Relaxed structures: Ti2Rh3Cu

One point defect at a time was put into Ti2Rh3Cu: Cu vacancy; Ti-on-Cu antisite; Rh vacancy (next to 3 Cu, 6 Rh and 5 Ti). The perfect cell has 36 atoms. Its lattice was held, and the atoms relaxed.

Ti2Rh3Cu (P-3m1), relaxed in PBEsol:
{"group": "P-3m1", "cell": {"a": 4.26, "c": 10.456}, "sites": [["Cu", "2d", "1/3", "2/3", 0.6701], ["Rh", "2c", 0, 0, 0.2441], ["Rh", "2d", "1/3", "2/3", 0.4216], ["Rh", "2d", "1/3", "2/3", 0.9234], ["Ti", "1a", 0, 0, 0], ["Ti", "1b", 0, 0, 0.5], ["Ti", "2d", "1/3", "2/3", 0.186]]}

A neutral Cu vacancy in Ti2Rh3Cu (P-3m1), 36-atom cell, relaxed in r2SCAN:
{"group": "P31m", "cell": {"a": 7.417, "c": 10.518}, "sites": [["Cu", "2b", "1/3", "2/3", 0.3307], ["Cu", "3c", 0, 0.6692, 0.6682], ["Rh", "1a", 0, 0, 0.0806], ["Rh", "1a", 0, 0, 0.57], ["Rh", "2b", "1/3", "2/3", 0.0767], ["Rh", "2b", "1/3", "2/3", 0.5795], ["Rh", "3c", 0, 0.3213, 0.2478], ["Rh", "3c", 0, 0.3348, 0.7564], ["Rh", "3c", 0, 0.6668, 0.9232], ["Rh", "3c", 0, 0.6775, 0.4186], ["Ti", "1a", 0, 0, 0.8073], ["Ti", "2b", "1/3", "2/3", 0.8155], ["Ti", "3c", 0, 0.3271, 0.0018], ["Ti", "3c", 0, 0.3415, 0.4995], ["Ti", "3c", 0, 0.6556, 0.1871]]}

A neutral Cu vacancy in Ti2Rh3Cu (P-3m1), 36-atom cell, relaxed in PBEsol:
{"group": "P31m", "cell": {"a": 7.378, "c": 10.456}, "sites": [["Cu", "2b", "1/3", "2/3", 0.3302], ["Cu", "3c", 0, 0.6695, 0.6683], ["Rh", "1a", 0, 0, 0.0816], ["Rh", "1a", 0, 0, 0.5692], ["Rh", "2b", "1/3", "2/3", 0.0766], ["Rh", "2b", "1/3", "2/3", 0.5794], ["Rh", "3c", 0, 0.3194, 0.2483], ["Rh", "3c", 0, 0.335, 0.7563], ["Rh", "3c", 0, 0.6669, 0.9231], ["Rh", "3c", 0, 0.6787, 0.4185], ["Ti", "1a", 0, 0, 0.8073], ["Ti", "2b", "1/3", "2/3", 0.8159], ["Ti", "3c", 0, 0.3264, 0.0019], ["Ti", "3c", 0, 0.3423, 0.4995], ["Ti", "3c", 0, 0.6538, 0.1867]]}

A neutral Ti-on-Cu antisite in Ti2Rh3Cu (P-3m1), 36-atom cell, relaxed in r2SCAN:
{"group": "P31m", "cell": {"a": 7.417, "c": 10.518}, "sites": [["Cu", "2b", "1/3", "2/3", 0.3285], ["Cu", "3c", 0, 0.6669, 0.6693], ["Rh", "1a", 0, 0, 0.0814], ["Rh", "1a", 0, 0, 0.5763], ["Rh", "2b", "1/3", "2/3", 0.0751], ["Rh", "2b", "1/3", "2/3", 0.5776], ["Rh", "3c", 0, 0.3211, 0.2462], ["Rh", "3c", 0, 0.3334, 0.7566], ["Rh", "3c", 0, 0.6678, 0.9239], ["Rh", "3c", 0, 0.6744, 0.4182], ["Ti", "1a", 0, 0, 0.3391], ["Ti", "1a", 0, 0, 0.8144], ["Ti", "2b", "1/3", "2/3", 0.8144], ["Ti", "3c", 0, 0.3303, 0.9984], ["Ti", "3c", 0, 0.3437, 0.5056], ["Ti", "3c", 0, 0.6519, 0.181]]}

A neutral Ti-on-Cu antisite in Ti2Rh3Cu (P-3m1), 36-atom cell, relaxed in PBEsol:
{"group": "P31m", "cell": {"a": 7.378, "c": 10.456}, "sites": [["Cu", "2b", "1/3", "2/3", 0.3282], ["Cu", "3c", 0, 0.6667, 0.6693], ["Rh", "1a", 0, 0, 0.0815], ["Rh", "1a", 0, 0, 0.5765], ["Rh", "2b", "1/3", "2/3", 0.075], ["Rh", "2b", "1/3", "2/3", 0.5775], ["Rh", "3c", 0, 0.3214, 0.2469], ["Rh", "3c", 0, 0.3333, 0.7563], ["Rh", "3c", 0, 0.6675, 0.9234], ["Rh", "3c", 0, 0.674, 0.4184], ["Ti", "1a", 0, 0, 0.3385], ["Ti", "1a", 0, 0, 0.8152], ["Ti", "2b", "1/3", "2/3", 0.8148], ["Ti", "3c", 0, 0.3305, 0.9986], ["Ti", "3c", 0, 0.3434, 0.5055], ["Ti", "3c", 0, 0.6517, 0.1806]]}

A neutral Rh vacancy (next to 3 Cu, 6 Rh and 5 Ti) in Ti2Rh3Cu (P-3m1), 36-atom cell, relaxed in r2SCAN:
{"group": "P31m", "cell": {"a": 7.417, "c": 10.518}, "sites": [["Cu", "3c", 0, 0.321, 0.6729], ["Cu", "3c", 0, 0.6598, 0.3302], ["Rh", "1a", 0, 0, 0.2496], ["Rh", "2b", "1/3", "2/3", 0.2409], ["Rh", "2b", "1/3", "2/3", 0.7533], ["Rh", "3c", 0, 0.3228, 0.4241], ["Rh", "3c", 0, 0.3352, 0.9219], ["Rh", "3c", 0, 0.6589, 0.5791], ["Rh", "3c", 0, 0.6687, 0.0759], ["Ti", "1a", 0, 0, 0], ["Ti", "1a", 0, 0, 0.5237], ["Ti", "2b", "1/3", "2/3", 0.495], ["Ti", "2b", "1/3", "2/3", 0.9965], ["Ti", "3c", 0, 0.3316, 0.1863], ["Ti", "3c", 0, 0.6871, 0.8094]]}

A neutral Rh vacancy (next to 3 Cu, 6 Rh and 5 Ti) in Ti2Rh3Cu (P-3m1), 36-atom cell, relaxed in PBEsol:
{"group": "P31m", "cell": {"a": 7.378, "c": 10.456}, "sites": [["Cu", "3c", 0, 0.3193, 0.6733], ["Cu", "3c", 0, 0.658, 0.3299], ["Rh", "1a", 0, 0, 0.2518], ["Rh", "2b", "1/3", "2/3", 0.2397], ["Rh", "2b", "1/3", "2/3", 0.7526], ["Rh", "3c", 0, 0.3206, 0.4245], ["Rh", "3c", 0, 0.3362, 0.9219], ["Rh", "3c", 0, 0.6568, 0.5788], ["Rh", "3c", 0, 0.6692, 0.0758], ["Ti", "1a", 0, 0, 0.0007], ["Ti", "1a", 0, 0, 0.5284], ["Ti", "2b", "1/3", "2/3", 0.4934], ["Ti", "2b", "1/3", "2/3", 0.9958], ["Ti", "3c", 0, 0.3311, 0.186], ["Ti", "3c", 0, 0.6888, 0.8096]]}
